Relaxed structures: AgSe2TaO7

In AgSe2TaO7, a fraction x of the Se atoms was replaced by S. Every composition used one cell of 22 atoms with 4 of these sites, and the atoms and the lattice relaxed.

AgSe2TaO7 (Cmcm), relaxed in HSE06+D3 (VASP):
{"group": "Cmcm", "cell": {"a": 10.827, "b": 7.974, "c": 7.277}, "sites": [["Ag", "4a", 0, 0, 0], ["O", "4c", 0, 0.4195, 0.75], ["O", "8g", 0.1465, 0.0551, 0.25], ["O", "16h", 0.1299, 0.334, 0.0664], ["Se", "8g", 0.2085, 0.2449, 0.25], ["Ta", "4b", 0, 0.5, 0]]}

AgSe2TaO7 (Cmcm), relaxed in rev-vdW-DF2 (VASP):
{"group": "Cmcm", "cell": {"a": 10.748, "b": 7.787, "c": 7.337}, "sites": [["Ag", "4a", 0, 0, 0], ["O", "4c", 0, 0.4171, 0.75], ["O", "8g", 0.147, 0.0384, 0.25], ["O", "16h", 0.1319, 0.3281, 0.0632], ["Se", "8g", 0.2143, 0.2354, 0.25], ["Ta", "4b", 0, 0.5, 0]]}

AgSe2TaO7 (Cmcm), relaxed in r2SCAN+D3(BJ) (VASP):
{"group": "Cmcm", "cell": {"a": 10.693, "b": 7.783, "c": 7.291}, "sites": [["Ag", "4a", 0, 0, 0], ["O", "4c", 0, 0.4164, 0.75], ["O", "8g", 0.1468, 0.0426, 0.25], ["O", "16h", 0.1317, 0.3292, 0.0655], ["Se", "8g", 0.2129, 0.2372, 0.25], ["Ta", "4b", 0, 0.5, 0]]}

Ag2Se3STa2O14 (Pm), relaxed in rev-vdW-DF2 (VASP):
{"group": "Pm", "cell": {"a": 6.619, "b": 7.303, "c": 6.692, "beta": 108.63}, "sites": [["Ag", "2c", 0.9993, 0.2503, 0.9929], ["O", "1a", 0.185, 0, 0.8982], ["O", "1a", 0.5811, 0, 0.5895], ["O", "1a", 0.9068, 0, 0.1998], ["O", "1b", 0.1152, 0.5, 0.8105], ["O", "1b", 0.4057, 0.5, 0.4233], ["O", "1b", 0.8171, 0.5, 0.1007], ["O", "2c", 0.192, 0.1712, 0.4532], ["O", "2c", 0.4629, 0.1881, 0.2011], ["O", "2c", 0.533, 0.3112, 0.8031], ["O", "2c", 0.8009, 0.3157, 0.5451], ["S", "1a", 0.036, 0, 0.4316], ["Se", "1a", 0.4496, 0, 0.0262], ["Se", "1b", 0.5492, 0.5, 0.9764], ["Se", "1b", 0.9775, 0.5, 0.5497], ["Ta", "2c", 0.5003, 0.2494, 0.5016]]}

Ag2Se3STa2O14 (Pm), relaxed in r2SCAN+D3(BJ) (VASP):
{"group": "Pm", "cell": {"a": 6.594, "b": 7.257, "c": 6.66, "beta": 108.36}, "sites": [["Ag", "2c", 0.9987, 0.2497, 0.9926], ["O", "1a", 0.1894, 0, 0.9015], ["O", "1a", 0.5818, 0, 0.5904], ["O", "1a", 0.9104, 0, 0.2029], ["O", "1b", 0.1108, 0.5, 0.8072], ["O", "1b", 0.4062, 0.5, 0.4216], ["O", "1b", 0.8129, 0.5, 0.0969], ["O", "2c", 0.1932, 0.1701, 0.4544], ["O", "2c", 0.464, 0.1856, 0.2022], ["O", "2c", 0.5319, 0.3138, 0.802], ["O", "2c", 0.8, 0.3174, 0.5444], ["S", "1a", 0.0385, 0, 0.4326], ["Se", "1a", 0.4506, 0, 0.0289], ["Se", "1b", 0.5487, 0.5, 0.9741], ["Se", "1b", 0.9746, 0.5, 0.5496], ["Ta", "2c", 0.5003, 0.2494, 0.5017]]}

AgSeSTaO7 (Ama2), relaxed in rev-vdW-DF2 (VASP):
{"group": "Ama2", "cell": {"a": 7.255, "b": 7.748, "c": 10.89}, "sites": [["Ag", "4a", 0, 0, 0.008], ["O", "4b", 0.25, 0.4119, 0.9864], ["O", "4b", 0.25, 0.4444, 0.3599], ["O", "4b", 0.25, 0.4595, 0.651], ["O", "8c", 0.0643, 0.1694, 0.6257], ["O", "8c", 0.0771, 0.174, 0.3657], ["S", "4b", 0.25, 0.2657, 0.3027], ["Se", "4b", 0.25, 0.2598, 0.7114], ["Ta", "4a", 0, 0, 0.4978]]}

AgSeSTaO7 (Ama2), relaxed in r2SCAN+D3(BJ) (VASP):
{"group": "Ama2", "cell": {"a": 7.211, "b": 7.731, "c": 10.825}, "sites": [["Ag", "4a", 0, 0, 0.0077], ["O", "4b", 0.25, 0.4112, 0.9873], ["O", "4b", 0.25, 0.4414, 0.3599], ["O", "4b", 0.25, 0.4563, 0.6511], ["O", "8c", 0.0662, 0.1688, 0.6257], ["O", "8c", 0.0784, 0.1729, 0.3657], ["S", "4b", 0.25, 0.2642, 0.3032], ["Se", "4b", 0.25, 0.2584, 0.7103], ["Ta", "4a", 0, 0, 0.4977]]}

Ag2SeS3Ta2O14 (Pm), relaxed in rev-vdW-DF2 (VASP):
{"group": "Pm", "cell": {"a": 6.64, "b": 7.239, "c": 6.729, "beta": 109.41}, "sites": [["Ag", "2c", 0.0088, 0.2488, 0.9987], ["O", "1a", 0.0973, 0, 0.7915], ["O", "1a", 0.4011, 0, 0.4184], ["O", "1a", 0.8038, 0, 0.0751], ["O", "1b", 0.1888, 0.5, 0.9001], ["O", "1b", 0.5847, 0.5, 0.5972], ["O", "1b", 0.908, 0.5, 0.2003], ["O", "2c", 0.1941, 0.3286, 0.4557], ["O", "2c", 0.4673, 0.3132, 0.207], ["O", "2c", 0.5337, 0.1735, 0.8027], ["O", "2c", 0.8, 0.1711, 0.5512], ["S", "1a", 0.566, 0, 0.9571], ["S", "1a", 0.9565, 0, 0.5648], ["S", "1b", 0.0375, 0.5, 0.4326], ["Se", "1b", 0.4539, 0.5, 0.0311], ["Ta", "2c", 0.4974, 0.2496, 0.5006]]}

Ag2SeS3Ta2O14 (Pm), relaxed in r2SCAN+D3(BJ) (VASP):
{"group": "Pm", "cell": {"a": 6.598, "b": 7.193, "c": 6.685, "beta": 109.05}, "sites": [["Ag", "2c", 0.0093, 0.248, 0.9996], ["O", "1a", 0.0942, 0, 0.7884], ["O", "1a", 0.4009, 0, 0.4173], ["O", "1a", 0.8001, 0, 0.0739], ["O", "1b", 0.1923, 0.5, 0.9025], ["O", "1b", 0.5855, 0.5, 0.5972], ["O", "1b", 0.9112, 0.5, 0.2034], ["O", "2c", 0.1948, 0.3296, 0.4575], ["O", "2c", 0.4671, 0.3152, 0.207], ["O", "2c", 0.5334, 0.1722, 0.8022], ["O", "2c", 0.7994, 0.17, 0.549], ["S", "1a", 0.5645, 0, 0.9558], ["S", "1a", 0.955, 0, 0.5632], ["S", "1b", 0.0389, 0.5, 0.4339], ["Se", "1b", 0.4544, 0.5, 0.0326], ["Ta", "2c", 0.4974, 0.2496, 0.5006]]}

AgS2TaO7 (Cmcm), relaxed in rev-vdW-DF2 (VASP):
{"group": "Cmcm", "cell": {"a": 10.917, "b": 7.706, "c": 7.212}, "sites": [["Ag", "4a", 0, 0, 0], ["O", "4c", 0, 0.407, 0.75], ["O", "8g", 0.1446, 0.0592, 0.25], ["O", "16h", 0.1299, 0.3305, 0.0779], ["S", "8g", 0.1964, 0.2404, 0.25], ["Ta", "4b", 0, 0.5, 0]]}
